Relaxed structures: AlInO3

In AlInO3, one In atom in 8 was replaced by Zn, Sn or W. All runs used one cell of 40 atoms, in which the atoms and the lattice relaxed.

Sn substituting for In in AlInO3 (R3c), 1 in 8, relaxed in PBEsol (Quantum ESPRESSO):
{"group": "R3", "cell": {"a": 10.316, "c": 13.334}, "sites": [["Al", "3a", 0, 0, 0.3516], ["Al", "3a", 0, 0, 0.8525], ["Al", "9b", 0.0013, 0.4996, 0.8506], ["Al", "9b", 0.1679, 0.8319, 0.6841], ["In", "3a", 0, 0, 0.1308], ["In", "9b", 0.0002, 0.5008, 0.1294], ["In", "9b", 0.1668, 0.8323, 0.9628], ["O", "9b", 0.0045, 0.802, 0.5911], ["O", "9b", 0.0052, 0.1997, 0.09], ["O", "9b", 0.0057, 0.7009, 0.0903], ["O", "9b", 0.007, 0.3064, 0.5893], ["O", "9b", 0.027, 0.1593, 0.7542], ["O", "9b", 0.029, 0.868, 0.2571], ["O", "9b", 0.1717, 0.1388, 0.9226], ["O", "9b", 0.1728, 0.0336, 0.4235], ["Sn", "3a", 0, 0, 0.6304]]}

W substituting for In in AlInO3 (R3c), 1 in 8, spin-polarized, relaxed in PBEsol (Quantum ESPRESSO):
{"group": "R3", "cell": {"a": 10.296, "c": 13.326}, "sites": [["Al", "3a", 0, 0, 0.3519], ["Al", "3a", 0, 0, 0.8543], ["Al", "9b", 0.1663, 0.3348, 0.1849], ["Al", "9b", 0.167, 0.3346, 0.6827], ["In", "3a", 0, 0, 0.131], ["In", "9b", 0.0049, 0.5037, 0.1294], ["In", "9b", 0.1669, 0.8318, 0.9636], ["O", "9b", 0.004, 0.8094, 0.5916], ["O", "9b", 0.004, 0.7004, 0.0905], ["O", "9b", 0.0049, 0.1995, 0.0892], ["O", "9b", 0.0081, 0.3086, 0.5881], ["O", "9b", 0.0232, 0.1583, 0.7523], ["O", "9b", 0.0303, 0.8678, 0.2572], ["O", "9b", 0.1724, 0.1406, 0.9214], ["O", "9b", 0.1741, 0.0365, 0.422], ["W", "3a", 0, 0, 0.6437]]}
